Computed properties of MnFe3Ge8 (C222)

The starting structure is that of FeGe2 (I4/mcm), with 1/4 of the Fe replaced by Mn in one ordered arrangement.

Method
Structure relaxed by LDA in our DFT code. Also run on that structure: PBE (VASP). Relaxed separately: the machine-learned potential PET-OMat-S.

Computing times, on virtual CPUs of a shared Intel Xeon (Granite Rapids) server
Method | k-points | One run
LDA (our DFT code) | 8×8×4 | 2.1 min on 8 CPUs
PBE (VASP) | 8×8×4 | not given
PET-OMat-S | n/a | under 1 s on 1 CPU
One run is the wall time to compute the 12-atom cell from scratch, at fixed geometry with those k-points, plus any analysis of its bands, orbitals and charges, which differs between methods.

The density of states is a broadened average over interpolated bands, and can be 20% or more from the value at the Fermi level itself. The formation energy's elemental references include antiferromagnetic fcc Mn. Bulk MnFe3Ge8 was computed with parallel spins. At its relaxed geometry under LDA, the lower of two antiparallel starts ends within 15 meV per magnetic atom, so the true order is left open. The k-mesh alone can make changes of about 3% in the density of states, so its trend here is hardly resolved.

Structure
The crystal is orthorhombic (C222). Its primitive cell in extended XYZ format, in Å:
12
Lattice="-4.0686 0 2.4252 4.0686 0 2.4252 0 8.1466 0" pbc="T T T"
Mn 0 0 2.425
Fe 0 0 0
Fe 0 4.073 2.425
Fe 0 4.073 0
Ge -2.034 4.826 1.213
Ge -0.756 6.111 3.628
Ge 0.756 6.111 1.222
Ge -2.034 7.385 1.213
Ge 2.034 0.762 1.213
Ge -0.756 2.036 1.222
Ge 0.756 2.036 3.628
Ge 2.034 3.321 1.213

Properties
Property | Method and value
Formation energy (eV/atom) | LDA gives −0.163, PET-OMat-S gives −0.063
Spin moment per atom (μB) | LDA gives 0.33, PBE gives 0.36
Volume per atom (Å³) | LDA gives 13.40, PET-OMat-S gives 14.62
Bulk modulus (GPa) | PET-OMat-S gives 109
Density of states within 0.4 eV of E_F (states/eV per atom) | LDA gives 0.59, PBE gives 0.51

It has no band gap in LDA.

Stability
At 0 K, PET-OMat-S finds no imaginary vibration in a supercell of 48 atoms.